Relaxed structures: Sc4In3N7

In Sc4In3N7, one In atom in 6 (site 3 of 3) was replaced by Al, Sn or Pb. All runs used one cell of 28 atoms, in which the atoms and the lattice relaxed.

Sc4In3N7 (Imm2), relaxed in r2SCAN:
{"group": "Imm2", "cell": {"a": 3.237, "b": 4.584, "c": 22.515}, "sites": [["In", "2a", 0, 0, 0.1414], ["In", "2a", 0, 0, 0.7142], ["In", "2a", 0, 0, 0.8588], ["N", "2b", 0, 0.5, 0.1401], ["N", "2b", 0, 0.5, 0.2863], ["N", "2b", 0, 0.5, 0.4322], ["N", "2b", 0, 0.5, 0.568], ["N", "2b", 0, 0.5, 0.7161], ["N", "2b", 0, 0.5, 0.8577], ["N", "2b", 0, 0.5, 0.9996], ["Sc", "2a", 0, 0, 0.2861], ["Sc", "2a", 0, 0, 0.4292], ["Sc", "2a", 0, 0, 0.5704], ["Sc", "2a", 0, 0, 0.9999]]}

Sc4In3N7 (Imm2), relaxed in PBEsol:
{"group": "Imm2", "cell": {"a": 3.223, "b": 4.565, "c": 22.4}, "sites": [["In", "2a", 0, 0, 0.1412], ["In", "2a", 0, 0, 0.7142], ["In", "2a", 0, 0, 0.8591], ["N", "2b", 0, 0.5, 0.1397], ["N", "2b", 0, 0.5, 0.2864], ["N", "2b", 0, 0.5, 0.4327], ["N", "2b", 0, 0.5, 0.5675], ["N", "2b", 0, 0.5, 0.7164], ["N", "2b", 0, 0.5, 0.8578], ["N", "2b", 0, 0.5, 0.9995], ["Sc", "2a", 0, 0, 0.2862], ["Sc", "2a", 0, 0, 0.4293], ["Sc", "2a", 0, 0, 0.5702], ["Sc", "2a", 0, 0, 0.9999]]}

Sc4In3N7 (Imm2), relaxed in r2SCAN+rVV10:
{"group": "Imm2", "cell": {"a": 3.23, "b": 4.573, "c": 22.463}, "sites": [["In", "2a", 0, 0, 0.1414], ["In", "2a", 0, 0, 0.7142], ["In", "2a", 0, 0, 0.8588], ["N", "2b", 0, 0.5, 0.1401], ["N", "2b", 0, 0.5, 0.2863], ["N", "2b", 0, 0.5, 0.4322], ["N", "2b", 0, 0.5, 0.568], ["N", "2b", 0, 0.5, 0.7161], ["N", "2b", 0, 0.5, 0.8577], ["N", "2b", 0, 0.5, 0.9996], ["Sc", "2a", 0, 0, 0.2861], ["Sc", "2a", 0, 0, 0.4292], ["Sc", "2a", 0, 0, 0.5704], ["Sc", "2a", 0, 0, 0.9999]]}

Al substituting for In (site 3 of 3) in Sc4In3N7 (Imm2), 1 in 6, relaxed in r2SCAN:
28
Lattice="3.2071 4.5417 0 3.2071 -4.5417 0 -1.6036 -2.2708 -11.1716" pbc="T T T"
N 0.002 -2.272 -9.68
N 3.205 -2.269 -9.68
Sc 0 0 -9.613
Sc 3.207 0 -9.616
N 1.609 -4.543 -8.019
In 1.604 -2.271 -8.013
N 1.598 0.002 -8.019
In 1.604 2.271 -8.015
In 3.207 0 -6.352
N 0 -2.299 -6.327
N 3.207 -2.243 -6.327
In 0 0 -6.34
Sc 1.604 -2.271 -4.737
N 1.526 0 -4.654
N 4.888 0 -4.654
Sc 1.604 2.271 -4.738
N 3.207 -2.416 -3.176
Al 0 0 -3.167
N 3.207 2.416 -3.176
In 3.207 0 -3.15
Sc 1.604 -2.271 -1.623
N 1.536 0 -1.618
N 4.878 0 -1.618
Sc 1.604 2.271 -1.623
Sc 0 0 -0.055
N 3.207 -2.253 -0.02
Sc 3.207 0 -0.031
N 3.207 2.253 -0.02

Al substituting for In (site 3 of 3) in Sc4In3N7 (Imm2), 1 in 6, relaxed in PBEsol:
28
Lattice="3.1936 4.524 0 3.1936 -4.524 0 -1.5968 -2.262 -11.1159" pbc="T T T"
N 0.002 -2.263 -9.644
N 3.192 -2.261 -9.644
Sc 0 0 -9.57
Sc 3.194 0 -9.571
N 1.602 -4.526 -7.987
In 1.597 -2.262 -7.979
N 1.592 0.002 -7.987
In 1.597 2.262 -7.981
N 0 -2.29 -6.29
N 3.193 -2.234 -6.29
In 0 0 -6.31
In 3.194 0 -6.317
Sc 1.597 -2.262 -4.713
Sc 1.597 2.262 -4.713
N 1.518 0 -4.626
N 4.87 0 -4.626
N 3.194 -2.408 -3.158
N 3.194 2.408 -3.158
Al 0 0 -3.143
In 3.194 0 -3.128
Sc 1.597 -2.262 -1.612
N 1.528 0 -1.6
N 4.86 0 -1.6
Sc 1.597 2.262 -1.612
Sc 0 0 -0.052
N 3.193 -2.243 -0.022
Sc 3.194 0 -0.036
N 3.194 2.243 -0.022

Al substituting for In (site 3 of 3) in Sc4In3N7 (Imm2), 1 in 6, relaxed in r2SCAN+rVV10:
28
Lattice="3.2004 4.5315 0 3.2004 -4.5315 0 -1.6002 -2.2657 -11.1465" pbc="T T T"
N 0.002 -2.267 -9.658
N 3.199 -2.264 -9.658
Sc 0 0 -9.59
Sc 3.2 0 -9.592
N 1.605 -4.533 -8
In 1.6 -2.266 -7.995
N 1.595 0.001 -8
In 1.6 2.266 -7.997
N 0 -2.293 -6.314
N 3.2 -2.239 -6.314
In 0 0 -6.326
In 3.2 0 -6.336
Sc 1.6 -2.266 -4.728
Sc 1.6 2.266 -4.728
N 1.523 0 -4.645
N 4.877 0 -4.645
N 3.2 -2.41 -3.17
Al 0 0 -3.159
N 3.2 2.41 -3.17
In 3.2 0 -3.143
Sc 1.6 -2.266 -1.619
N 1.533 0 -1.614
N 4.868 0 -1.614
Sc 1.6 2.266 -1.619
Sc 0 0 -0.053
N 3.2 -2.248 -0.02
Sc 3.2 0 -0.033
N 3.201 2.248 -0.02

Sn substituting for In (site 3 of 3) in Sc4In3N7 (Imm2), 1 in 6, relaxed in r2SCAN:
28
Lattice="3.2295 4.5755 0 3.2295 -4.5755 0 -1.6148 -2.2877 -11.2687" pbc="T T T"
Sc 1.615 -2.288 -11.266
Sc 1.615 2.288 -11.253
N 0.003 -2.289 -9.743
N 3.227 -2.287 -9.743
Sc 0 0 -9.713
Sc 3.23 0 -9.713
N 1.618 -4.576 -8.076
In 1.615 -2.288 -8.096
N 1.611 0.001 -8.076
In 1.615 2.288 -8.094
In 0 0 -6.463
In 3.23 0 -6.465
N 0 -2.308 -6.386
N 3.229 -2.268 -6.386
Sc 1.615 -2.288 -4.811
N 1.577 0 -4.751
N 4.882 0 -4.751
Sc 1.615 2.288 -4.811
N 3.23 -2.352 -3.224
Sn 0 0 -3.175
In 3.23 0 -3.175
N 3.23 2.352 -3.224
Sc 1.615 -2.288 -1.573
N 1.581 0 -1.602
N 4.878 0 -1.602
Sc 1.615 2.288 -1.572
N 3.229 -2.28 -0.009
N 3.23 2.28 -0.009

Sn substituting for In (site 3 of 3) in Sc4In3N7 (Imm2), 1 in 6, relaxed in PBEsol:
28
Lattice="3.2158 4.5573 0 3.2159 -4.5574 0 -1.6079 -2.2787 -11.2138" pbc="T T T"
Sc 1.608 2.279 -11.198
N 0.003 -2.279 -9.707
N 3.213 -2.278 -9.707
Sc 0 0 -9.67
Sc 3.216 0 -9.67
In 1.608 -2.279 -8.063
In 1.608 2.279 -8.059
N 1.611 -4.558 -8.048
N 1.605 0.001 -8.048
In 0 0 -6.433
In 3.216 0 -6.434
N 0 -2.299 -6.349
N 3.216 -2.259 -6.349
Sc 1.608 -2.279 -4.786
Sc 1.608 2.279 -4.785
N 1.572 0 -4.728
N 4.859 0 -4.728
N 3.216 -2.338 -3.205
Sn 0 0 -3.154
In 3.216 0 -3.154
N 3.216 2.338 -3.205
Sc 1.608 -2.279 -1.563
N 1.576 0 -1.578
N 4.856 0 -1.578
Sc 1.608 2.279 -1.563
N 3.216 -2.271 -0.01
Sc 3.216 0 -0.002
N 3.216 2.271 -0.01

Sn substituting for In (site 3 of 3) in Sc4In3N7 (Imm2), 1 in 6, relaxed in r2SCAN+rVV10:
28
Lattice="3.2222 4.5646 0 3.2222 -4.5646 0 -1.6111 -2.2823 -11.2417" pbc="T T T"
Sc 1.611 -2.282 -11.24
Sc 1.611 2.282 -11.225
N 0.003 -2.283 -9.719
N 3.219 -2.282 -9.719
Sc 0 0 -9.689
Sc 3.222 0 -9.689
N 1.614 -4.566 -8.056
In 1.611 -2.282 -8.077
N 1.608 0.001 -8.056
In 1.611 2.282 -8.074
N 0 -2.302 -6.371
N 3.222 -2.263 -6.371
In 0 0 -6.447
In 3.222 0 -6.448
Sc 1.611 -2.282 -4.801
Sc 1.611 2.282 -4.8
N 1.574 0 -4.74
N 4.87 0 -4.74
N 3.222 -2.345 -3.216
Sn 0 0 -3.167
In 3.222 0 -3.168
N 3.222 2.345 -3.216
Sc 1.611 -2.282 -1.57
N 1.578 0 -1.598
N 4.867 0 -1.598
Sc 1.611 2.282 -1.57
N 3.222 -2.275 -0.008
N 3.222 2.275 -0.008

Pb substituting for In (site 3 of 3) in Sc4In3N7 (Imm2), 1 in 6, relaxed in r2SCAN:
28
Lattice="3.2558 4.6134 0 3.2559 -4.6134 0 -1.6279 -2.3067 -11.3555" pbc="T T T"
N 1.628 -4.62 -11.354
N 1.627 0.006 -11.354
Sc 1.628 -2.307 -11.322
Sc 1.628 2.307 -11.325
N -0.001 -2.305 -9.785
N 3.256 -2.309 -9.785
Sc 0 0 -9.748
Sc 3.256 0 -9.748
N 1.623 -4.613 -8.196
N 1.633 -0.001 -8.196
In 1.628 -2.307 -8.144
In 1.628 2.307 -8.146
N 0 -2.277 -6.454
N 3.256 -2.337 -6.454
In 0 0 -6.525
In 3.256 0 -6.537
Sc 1.628 -2.307 -4.893
N 1.683 0 -4.942
N 4.829 0 -4.942
Sc 1.628 2.307 -4.894
N 3.256 -2.227 -3.231
Pb 0 0 -3.223
In 3.256 0 -3.203
N 3.256 2.227 -3.231
Sc 1.628 -2.307 -1.569
Sc 1.628 2.307 -1.569
N 1.653 0 -1.459
N 4.858 0 -1.459

Pb substituting for In (site 3 of 3) in Sc4In3N7 (Imm2), 1 in 6, relaxed in PBEsol:
28
Lattice="3.2409 4.5935 0 3.2409 -4.5936 0 -1.6204 -2.2968 -11.294" pbc="T T T"
Sc 1.62 -2.297 -11.26
Sc 1.62 2.297 -11.265
N 0 -2.295 -9.745
N 3.241 -2.299 -9.745
Sc 0 0 -9.701
Sc 3.241 0 -9.702
N 1.616 -4.593 -8.16
N 1.625 -0.001 -8.16
In 1.62 -2.297 -8.104
In 1.62 2.297 -8.105
In 0 0 -6.492
In 3.241 0 -6.504
N 0 -2.269 -6.41
N 3.241 -2.325 -6.41
Sc 1.62 -2.297 -4.863
N 1.673 0 -4.908
N 4.808 0 -4.908
Sc 1.62 2.297 -4.863
N 3.241 -2.225 -3.212
Pb 0 0 -3.201
In 3.241 0 -3.176
N 3.241 2.225 -3.212
Sc 1.62 -2.297 -1.559
Sc 1.62 2.297 -1.559
N 1.642 0 -1.446
N 4.84 0 -1.446
N 3.241 -2.301 0
N 3.241 2.301 0

Pb substituting for In (site 3 of 3) in Sc4In3N7 (Imm2), 1 in 6, relaxed in r2SCAN+rVV10:
28
Lattice="3.2484 4.6022 0 3.2485 -4.6023 0 -1.6242 -2.3011 -11.328" pbc="T T T"
N 1.625 -4.608 -11.326
Sc 1.624 -2.301 -11.294
N 1.624 0.006 -11.326
Sc 1.624 2.301 -11.298
N -0.001 -2.299 -9.761
N 3.249 -2.303 -9.761
Sc 0 0 -9.724
Sc 3.248 0 -9.725
N 1.62 -4.602 -8.175
N 1.629 -0.001 -8.175
In 1.624 -2.301 -8.124
In 1.624 2.301 -8.125
In 0 0 -6.509
In 3.248 0 -6.522
N 0 -2.272 -6.438
N 3.249 -2.33 -6.438
Sc 1.624 -2.301 -4.881
N 1.679 0 -4.929
N 4.818 0 -4.929
Sc 1.624 2.301 -4.881
N 3.248 -2.224 -3.224
Pb 0 0 -3.215
In 3.248 0 -3.195
N 3.248 2.224 -3.224
Sc 1.624 -2.301 -1.566
Sc 1.624 2.301 -1.566
N 1.649 0 -1.458
N 4.847 0 -1.458
